Computed properties of RhAuCd4 (I422)

This crystal was derived from RhAuPb4 (I422; itself made from RhPb2 by substitution) by replacing Pb by Cd.

PBEsol: plane-wave DFT (GPAW), gave the structure

Computing times, on virtual CPUs of a shared server
Method | k-points | One run
PBEsol (GPAW) | 8×8×8 | 2 min on 2 CPUs
SCAN (VASP) | 8×8×8 | not given
One run is the wall time to compute the 6-atom cell from scratch, at fixed geometry with those k-points, plus any analysis of its bands, orbitals and charges, which differs between methods.

The density of states is a broadened average over interpolated bands, and can be 20% or more from the value at the Fermi level itself.

The crystal is tetragonal (I422). Its primitive cell in POSCAR format:
RhAuCd4
1.0
-3.2389 3.2389 2.815
3.2389 -3.2389 2.815
3.2389 3.2389 -2.815
Rh Au Cd
1 1 4
Direct
0 0 0
0.5 0.5 0
0.4234 0.5766 0.5
0.5766 0.0766 0.1531
0.0766 0.9234 0.5
0.9234 0.4234 0.8469

Method | Formation energy (eV/atom) | Volume per atom (Å³) | Density of states at E_F (states/eV per atom)
PBEsol | −0.134 | 19.69 | 0.22

It has no band gap in PBEsol. Local-orbital PBE in the program CP2K has no result, as it relaxes the crystal to another structure. The machine-learned potential MACE-MPA-0 has no result, as it relaxes the crystal to another structure.